Relaxed structures: CsK

Biaxial strain was applied to CsK in the (001) plane. Positive strain is tensile. The atoms and the rest of the lattice relaxed, so that the only stress is the imposed one.

CsK (Pm-3m), unstable to distortion according to a learned potential, relaxed in WC (ABINIT):
{"group": "Pm-3m", "cell": {"a": 5.679}, "sites": [["Cs", "1a", 0, 0, 0], ["K", "1b", 0.5, 0.5, 0.5]]}

CsK (Pm-3m), unstable to distortion according to a learned potential, relaxed in LAK (VASP):
{"group": "Pm-3m", "cell": {"a": 5.723}, "sites": [["Cs", "1a", 0, 0, 0], ["K", "1b", 0.5, 0.5, 0.5]]}

CsK (Pm-3m), -1% biaxial strain in the (001) plane, relaxed in r2SCAN (VASP):
{"group": "P4/mmm", "cell": {"a": 5.755, "c": 5.937}, "sites": [["Cs", "1a", 0, 0, 0], ["K", "1d", 0.5, 0.5, 0.5]]}

CsK (Pm-3m), -1% biaxial strain in the (001) plane, relaxed in PBEsol (VASP):
{"group": "P4/mmm", "cell": {"a": 5.555, "c": 5.75}, "sites": [["Cs", "1a", 0, 0, 0], ["K", "1d", 0.5, 0.5, 0.5]]}

CsK (Pm-3m), -1% biaxial strain in the (001) plane, relaxed in WC (ABINIT):
{"group": "P4/mmm", "cell": {"a": 5.622, "c": 5.791}, "sites": [["Cs", "1a", 0, 0, 0], ["K", "1d", 0.5, 0.5, 0.5]]}

CsK (Pm-3m), -1% biaxial strain in the (001) plane, relaxed in LAK (VASP):
{"group": "P4/mmm", "cell": {"a": 5.665, "c": 5.843}, "sites": [["Cs", "1a", 0, 0, 0], ["K", "1d", 0.5, 0.5, 0.5]]}

CsK (Pm-3m), -2% biaxial strain in the (001) plane, relaxed in r2SCAN (VASP):
{"group": "P4/mmm", "cell": {"a": 5.696, "c": 6.048}, "sites": [["Cs", "1a", 0, 0, 0], ["K", "1d", 0.5, 0.5, 0.5]]}

CsK (Pm-3m), -2% biaxial strain in the (001) plane, relaxed in PBEsol (VASP):
{"group": "P4/mmm", "cell": {"a": 5.499, "c": 5.861}, "sites": [["Cs", "1a", 0, 0, 0], ["K", "1d", 0.5, 0.5, 0.5]]}

CsK (Pm-3m), -2% biaxial strain in the (001) plane, relaxed in WC (ABINIT):
{"group": "P4/mmm", "cell": {"a": 5.565, "c": 5.919}, "sites": [["Cs", "1a", 0, 0, 0], ["K", "1d", 0.5, 0.5, 0.5]]}

CsK (Pm-3m), -2% biaxial strain in the (001) plane, relaxed in LAK (VASP):
{"group": "P4/mmm", "cell": {"a": 5.608, "c": 5.978}, "sites": [["Cs", "1a", 0, 0, 0], ["K", "1d", 0.5, 0.5, 0.5]]}

CsK (Pm-3m), -3% biaxial strain in the (001) plane, relaxed in r2SCAN (VASP):
{"group": "P4/mmm", "cell": {"a": 5.638, "c": 6.166}, "sites": [["Cs", "1a", 0, 0, 0], ["K", "1d", 0.5, 0.5, 0.5]]}

CsK (Pm-3m), -3% biaxial strain in the (001) plane, relaxed in PBEsol (VASP):
{"group": "P4/mmm", "cell": {"a": 5.443, "c": 5.976}, "sites": [["Cs", "1a", 0, 0, 0], ["K", "1d", 0.5, 0.5, 0.5]]}

CsK (Pm-3m), -3% biaxial strain in the (001) plane, relaxed in WC (ABINIT):
{"group": "P4/mmm", "cell": {"a": 5.509, "c": 6.045}, "sites": [["Cs", "1a", 0, 0, 0], ["K", "1d", 0.5, 0.5, 0.5]]}

CsK (Pm-3m), -3% biaxial strain in the (001) plane, relaxed in LAK (VASP):
{"group": "P4/mmm", "cell": {"a": 5.551, "c": 6.045}, "sites": [["Cs", "1a", 0, 0, 0], ["K", "1d", 0.5, 0.5, 0.5]]}

CsK (Pm-3m), -3% biaxial strain in the (001) plane, other dimensions held, relaxed in r2SCAN (VASP):
{"group": "P4/mmm", "cell": {"a": 5.638, "c": 5.813}, "sites": [["Cs", "1a", 0, 0, 0], ["K", "1d", 0.5, 0.5, 0.5]]}

CsK (Pm-3m), -3% biaxial strain in the (001) plane, other dimensions held, relaxed in PBEsol (VASP):
{"group": "P4/mmm", "cell": {"a": 5.443, "c": 5.612}, "sites": [["Cs", "1a", 0, 0, 0], ["K", "1d", 0.5, 0.5, 0.5]]}

CsK (Pm-3m), -3% biaxial strain in the (001) plane, other dimensions held, relaxed in WC (ABINIT):
{"group": "P4/mmm", "cell": {"a": 5.509, "c": 5.679}, "sites": [["Cs", "1a", 0, 0, 0], ["K", "1d", 0.5, 0.5, 0.5]]}

CsK (Pm-3m), -3% biaxial strain in the (001) plane, other dimensions held, relaxed in LAK (VASP):
{"group": "P4/mmm", "cell": {"a": 5.551, "c": 5.722}, "sites": [["Cs", "1a", 0, 0, 0], ["K", "1d", 0.5, 0.5, 0.5]]}
